Monoclinic Hg2Tl4SeO from first principles

Hg2Tl4SeO was derived from Hg2Tl4SeS (P2/m) by replacing S by O.

Method
VASP relaxed the cell in PBEsol, with PBE PAW potentials (O, Se, Hg, Tl_d), a 520 eV cutoff, Gaussian smearing of 0.02 eV. A copy was also relaxed with r2SCAN (VASP).

Computing times, on virtual CPUs of a shared AMD EPYC server
Method | k-points | One run
PBEsol (VASP) | 4×6×3 | 3.5 min on 1 CPU
r2SCAN (VASP) | 4×6×3 | 3.2 min on 4 CPUs
HSE06 (VASP) | 2×3×2 | 2.4 min on 12 CPUs
One run is the wall time to compute the 8-atom cell from scratch, at fixed geometry with those k-points, plus any analysis of its bands, orbitals and charges, which differs between methods.

A machine-learned potential finds that this structure, once disturbed, distorts and gains at least 6 meV per atom.

Structure
The crystal is monoclinic (P2/m). Its primitive cell in POSCAR format:
Hg2Tl4SeO
1.0
7.0623 0 0.0993
0 3.9572 0
-2.3317 0 7.7494
O Se Hg Tl
1 1 2 4
Direct
0.5 0 0.5
0 0.5 0.5
0 0 0
0.5 0.5 0
0.2822 0 0.699
0.7178 0 0.301
0.3089 0.5 0.3146
0.6911 0.5 0.6854

Stability
At 0 K, PBEsol finds no imaginary vibration at the zone centre.

Properties
Property | PBEsol | r2SCAN
Formation energy (eV/atom) | −0.261 | −0.360
Volume per atom (Å³) | 27.19 | 29.94
Bulk modulus (GPa) | 21 | 16
Shear modulus (GPa) | 7 | 6
Debye temperature from elasticity (K) | 91 | 85
Highest TO phonon at Γ (cm⁻¹) | 202 | 234

It has no band gap in PBEsol. The machine-learned potential MACE-MPA-0 has no result, as it relaxes the crystal to another structure.